Crystal record: CaYTeSe (R3m)

The starting structure is a calculated one from the Alexandria database (agm005197870).

Structure relaxed by r2SCAN in our DFT code. Relaxed separately: PBEsol (our DFT code).

Computing times, on virtual CPUs of a shared AMD EPYC server
Method | k-points | One run
r2SCAN (our DFT code) | 10×10×10 | 76 s on 1 CPU
PBEsol (our DFT code) | 10×10×10 | 42 s on 1 CPU
TPSS (VASP) | 10×10×10 | not given
r2SCAN-L (VASP) | 10×10×10 | not given
HSE03 (our DFT code) | 8×8×8 | 44 s on 6 CPUs
HSE06 (our DFT code) | 8×8×8 | 53 s on 6 CPUs
One run is the wall time to compute the 4-atom cell from scratch, at fixed geometry with those k-points, plus any analysis of its bands, orbitals and charges, which differs between methods.

The plasma energy is the unscreened one, from the bands' slopes on the Fermi surface, which was sampled on a fine grid of its own, and not on the k-mesh. It is not the plasmon's energy, which is shifted by transitions between bands. Among metals that have been measured, Drude fits to optical data mostly come within 10% of such values for simple and noble metals. They are up to about 40% lower for transition metals and their compounds, and lower still for strongly correlated ones. The mean over directions is a root mean square. The resistivity is only the part that phonons cause in a perfect, ordered crystal, by the Boltzmann equation with harmonic phonons and no thermal expansion. In tests, half of 74 compounds measured 1.1 to 2 times r2SCAN's value, or 1.2 to 2.1 times PBEsol's, in part from their defects. A quarter measured more, carbides often several times as much, and a few about a third less than was computed. The mean over directions is the inverse of the mean conductivity, and is near a polycrystal's value.

The crystal is trigonal (R3m). Its primitive cell in POSCAR format:
CaYTeSe
1.0
2.1175 3.6677 0
-2.1175 3.6677 0
0 -2.4451 7.0909
Ca Se Y Te
1 1 1 1
Direct
0.0002 0.0002 0.0006
0.2566 0.2566 0.7699
0.5145 0.5145 0.5435
0.7595 0.7595 0.2784

At 0 K, r2SCAN finds no imaginary vibration in a supercell of 256 atoms.

Formation energy (eV/atom): r2SCAN gives −1.924, PBEsol gives −1.718
Volume per atom (Å³): r2SCAN gives 27.54, PBEsol gives 26.46
Resistivity from phonons at 300 K (mean over directions), in μΩ cm: r2SCAN gives 42.6, PBEsol gives 35.0
Drude plasma energy (mean over directions), in eV: r2SCAN gives 3.83, PBEsol gives 3.91

It has no band gap in r2SCAN, and the states at the Fermi level are mainly Y d. It has none in HSE03 or HSE06 either.